Relaxed structures: SnSiO4

Biaxial strain was applied to SnSiO4 in the (010) plane. Positive strain is tensile. Indices refer to the conventional cell of the ordered crystal (P21). The atoms and the rest of the lattice relaxed, so that the only stress is the imposed one.

SnSiO4 (P21), -0.5% biaxial strain in the (010) plane, relaxed in PBEsol (VASP):
{"group": "P2_1", "cell": {"a": 5.304, "b": 4.243, "c": 7.769, "beta": 90.07}, "sites": [["O", "2a", 0.0376, 0.7562, 0.4027], ["O", "2a", 0.1277, 0.751, 0.8602], ["O", "2a", 0.428, 0.2632, 0.2911], ["O", "2a", 0.4668, 0.2979, 0.9277], ["Si", "2a", 0.4248, 0.6718, 0.8864], ["Sn", "2a", 0.0715, 0.2599, 0.3491]]}

SnSiO4 (P21), +0.5% biaxial strain in the (010) plane, relaxed in PBEsol (VASP):
{"group": "P2_1", "cell": {"a": 5.358, "b": 4.232, "c": 7.847, "beta": 90.07}, "sites": [["O", "2a", 0.0347, 0.7551, 0.4036], ["O", "2a", 0.1367, 0.7525, 0.8558], ["O", "2a", 0.4179, 0.2633, 0.2876], ["O", "2a", 0.4688, 0.2981, 0.9281], ["Si", "2a", 0.4301, 0.6731, 0.8857], ["Sn", "2a", 0.0664, 0.2579, 0.3487]]}

SnSiO4 (P21), +1% biaxial strain in the (010) plane, relaxed in PBEsol (VASP):
{"group": "P2_1", "cell": {"a": 5.384, "b": 4.227, "c": 7.886, "beta": 90.07}, "sites": [["O", "2a", 0.0332, 0.7546, 0.4041], ["O", "2a", 0.1412, 0.7531, 0.8535], ["O", "2a", 0.4128, 0.2634, 0.2858], ["O", "2a", 0.47, 0.2982, 0.9283], ["Si", "2a", 0.4328, 0.6738, 0.8854], ["Sn", "2a", 0.0639, 0.2569, 0.3486]]}

SnSiO4 (P21), +1% biaxial strain in the (010) plane, other dimensions held, relaxed in PBEsol (VASP):
{"group": "P2_1", "cell": {"a": 5.384, "b": 4.236, "c": 7.886, "beta": 90.07}, "sites": [["O", "2a", 0.0332, 0.7544, 0.404], ["O", "2a", 0.1416, 0.753, 0.8532], ["O", "2a", 0.4123, 0.2632, 0.2857], ["O", "2a", 0.4701, 0.299, 0.9285], ["Si", "2a", 0.4331, 0.6735, 0.8855], ["Sn", "2a", 0.0635, 0.2569, 0.3487]]}
